Trigonal Sb4SeS from first principles

Sb4SeS was derived from Bi4SeS (P3m1; itself made from Bi2Se by substitution) by replacing Bi by Sb.

Structure relaxed by rev-vdW-DF2 in the program VASP.

Computing times, on virtual CPUs of a shared server
Method | k-points | One run
rev-vdW-DF2 (VASP) | 9×9×2 | 3.5 min on 6 CPUs
r2SCAN+rVV10 (VASP) | 9×9×2 | 20 min on 2 CPUs
One run is the wall time to compute the 12-atom cell from scratch, at fixed geometry with those k-points, plus any analysis of its bands, orbitals and charges, which differs between methods.

The density of states is a broadened average over interpolated bands, and can be 20% or more from the value at the Fermi level itself. The orbitals' densities at the program's own Fermi level add up to more than the rev-vdW-DF2 density of states. Two such values in three are over 10% too low, and some by half. The formation energy's elemental references include the S8 molecule.

Property | rev-vdW-DF2
Formation energy (eV/atom) | −0.126
Volume per atom (Å³) | 27.53
Density of states within 0.4 eV of E_F (states/eV per atom) | 0.46

It has no band gap in rev-vdW-DF2, and the states at the Fermi level are mainly Sb p and Se p.

The crystal is trigonal, P3m1 (No. 156), with a = 4.112 Å, c = 22.554 Å. Its sites are S 1b (1/3, 2/3, 0.7737), 1a (0, 0, 0.6413); Se 1c (2/3, 1/3, 0.2208), 1a (0, 0, 0.3686); Sb 1b (1/3, 2/3, 0.5441), 1c (2/3, 1/3, 0.4711), 1b (1/3, 2/3, 0.2956), 1c (2/3, 1/3, 0.7067), 1b (1/3, 2/3, 0.0488), 1c (2/3, 1/3, 0.9402), 1a (0, 0, 0.1234), 1a (0, 0, 0.8659).